Computed properties of Hf3Mn2In (Cmmm)

This crystal was modelled from Hf3Ti2In (Cmmm) by replacing Ti by Mn.

The geometry is from r2SCAN (our DFT code, 500 eV cutoff) under symmetry constraints. Values from the hybrid HSE06 (our DFT code) and PBEsol (our DFT code) follow a separate relaxation.

Computing times, on virtual CPUs of a shared AMD EPYC server
Method | k-points | One run
r2SCAN (our DFT code) | 9×9×8 | 85 s on 1 CPU
r2SCAN (VASP) | 9×9×8 | not given
PBEsol (our DFT code) | 9×9×8 | 48 s on 1 CPU
r2SCAN+rVV10 (our DFT code) | 9×9×8 | 49 s on 1 CPU
HSE06 (our DFT code) | 7×7×7 | 44 s on 6 CPUs
HISS (our DFT code) | 7×7×7 | 58 s on 6 CPUs
PBEsol+DMFT (w2dynamics) | 10×8×8 | not given
One run is the wall time to compute the 6-atom cell from scratch, at fixed geometry with those k-points, plus any analysis of its bands, orbitals and charges, which differs between methods. DMFT's k-points and times are for primitive cells, which can have fewer atoms, and one run covers its bands and all the iterations of its loop.

The cell's proportions changed by 42% as it relaxed. The properties listed below are for a state with no moment on Mn. The formation energy's elemental references include antiferromagnetic fcc Mn. HSE06 tends to make a metal's bands too wide and its moments too large, so a GGA is often nearer to measurement. The density of states is a broadened average over interpolated bands, and can be 20% or more from the value at the Fermi level itself. A review of the runs doubts the volume per atom, density of states and formation energy from r2SCAN (our DFT code), r2SCAN+rVV10 (our DFT code), HSE06 (our DFT code) and HISS (our DFT code), as a missing or small moment may come from starting with too little spin, or none.

The crystal is orthorhombic (Cmmm). Its primitive cell in JSON:
{"lattice_angstrom": [[2.3609, -6.7723, 0.0], [2.3609, 6.7723, 0.0], [0.0, 0.0, 3.2942]], "species": ["Mn", "Mn", "In", "Hf", "Hf", "Hf"], "fractional": [[0.8364, 0.1636, 0.5], [0.1636, 0.8364, 0.5], [0.5, 0.5, 0.5], [0.0, 0.0, 0.0], [0.6817, 0.3183, 0.0], [0.3183, 0.6817, 0.0]]}

Property | Method and value
Formation energy (eV/atom) | r2SCAN gives −0.003, HSE06 gives 0.339, PBEsol gives −0.090
Volume per atom (Å³) | r2SCAN gives 17.56, HSE06 gives 17.77, PBEsol gives 17.12
Bulk modulus (GPa) | PBEsol gives 151
Density of states at E_F (states/eV per atom) | r2SCAN gives 0.69, HSE06 gives 0.59, PBEsol gives 0.75

It has no band gap in r2SCAN, and the states at the Fermi level are mainly Mn d and Hf d. It has none in HSE06 or HISS either. The machine-learned potential MACE-MPA-0 disagrees on the bulk modulus, giving 98 GPa. Dynamical mean-field theory (PBEsol+DMFT in w2dynamics; U = 6 eV and J = 0.76 eV on Mn d) describes the paramagnet at 600 K. Such results depend on U and J. The paramagnet is a Fermi liquid. It has a mass enhancement of 1.5 and no large unscreened d moment.

At 0 K, r2SCAN finds no imaginary vibration at the zone centre.